Relaxed structures: CdHgBr4

In strained CdHgBr4, one Br atom in 16 (next to 2 Hg) was replaced by S, Se or Te. All runs used one cell of 24 atoms, in which the atoms and the lattice normal to the strained plane relaxed.

CdHgBr4 (P-4m2), under +0.75% of biaxial strain in the (001) plane, relaxed in PBE+D3(BJ) (VASP):
{"group": "P-4m2", "cell": {"a": 4.205, "c": 11.26}, "sites": [["Br", "2g", 0, 0.5, 0.3543], ["Br", "2g", 0, 0.5, 0.859], ["Cd", "1b", 0.5, 0.5, 0], ["Hg", "1d", 0, 0, 0.5]]}

S substituting for Br (next to 2 Hg) in CdHgBr4 (P-4m2), under +0.75% of biaxial strain in the (001) plane, 1 in 16, spin-polarized, relaxed in PBE+D3(BJ) (VASP):
24
Lattice="0 -8.4105 0 8.4105 0 0 -4.2052 -4.2052 11.0374" pbc="T T T"
Cd 2.103 -6.305 0.008
Cd 2.103 -2.105 0.008
Br 6.308 -8.41 1.477
Br 6.308 -4.205 1.532
Br 2.103 -8.41 1.571
Br 2.103 -4.205 1.597
Br 0.015 -6.406 3.94
Br 4.19 -6.406 3.94
Br 0.015 -2.005 3.94
Br 4.19 -2.005 3.94
Hg 0.032 -4.205 5.408
Hg 4.173 -4.205 5.408
Hg -0.234 -8.41 5.757
Hg 4.439 -8.41 5.757
Br 2.103 -8.41 7.109
Br -2.103 -4.205 7.057
Br 2.103 -4.205 7.104
S -2.103 -8.41 7.335
Br -0.034 -10.503 9.412
Br 4.239 -10.503 9.412
Br -0.034 -6.318 9.412
Br 4.239 -6.318 9.412
Cd 2.103 -10.492 10.956
Cd 2.103 -6.329 10.956

Se substituting for Br (next to 2 Hg) in CdHgBr4 (P-4m2), under +0.75% of biaxial strain in the (001) plane, 1 in 16, spin-polarized, relaxed in PBE+D3(BJ) (VASP):
24
Lattice="0 -8.4105 0 8.4105 0 0 -4.2052 -4.2052 11.1271" pbc="T T T"
Cd 2.103 -6.316 0.022
Cd 2.103 -2.094 0.022
Br 6.308 -8.41 1.499
Br 6.308 -4.205 1.535
Br 2.103 -8.41 1.596
Br 2.103 -4.205 1.592
Br 0.017 -6.393 3.953
Br 4.188 -6.393 3.953
Br 0.017 -2.017 3.953
Br 4.188 -2.017 3.953
Hg 0.037 -4.205 5.439
Hg 4.169 -4.205 5.439
Hg -0.201 -8.41 5.761
Hg 4.406 -8.41 5.761
Br -2.103 -4.205 7.091
Br 2.103 -4.205 7.142
Br 2.103 -8.41 7.172
Se -2.103 -8.41 7.478
Br -0.033 -10.531 9.511
Br 4.238 -10.531 9.511
Br -0.033 -6.29 9.511
Br 4.238 -6.29 9.511
Cd 2.103 -10.498 11.061
Cd 2.103 -6.323 11.061

Te substituting for Br (next to 2 Hg) in CdHgBr4 (P-4m2), under +0.75% of biaxial strain in the (001) plane, 1 in 16, spin-polarized, relaxed in PBE+D3(BJ) (VASP):
24
Lattice="0 -8.4105 0 8.4105 0 0 -4.2052 -4.2052 11.2964" pbc="T T T"
Cd 2.103 -6.332 0.036
Cd 2.103 -2.078 0.036
Br 2.103 -8.41 1.629
Br 6.308 -8.41 1.567
Br 2.103 -4.205 1.579
Br 6.308 -4.205 1.565
Br 0.04 -6.374 3.979
Br 4.165 -6.374 3.979
Br 0.04 -2.037 3.979
Br 4.165 -2.037 3.979
Hg 0.048 -4.205 5.494
Hg 4.157 -4.205 5.494
Hg -0.162 -8.41 5.776
Hg 4.368 -8.41 5.776
Br -2.103 -4.205 7.15
Br 2.103 -4.205 7.215
Br 2.103 -8.41 7.261
Te -2.103 -8.41 7.663
Br -0.016 -10.577 9.707
Br 4.221 -10.577 9.707
Br -0.016 -6.244 9.707
Br 4.221 -6.244 9.707
Cd 2.103 -10.511 11.286
Cd 2.103 -6.31 11.286
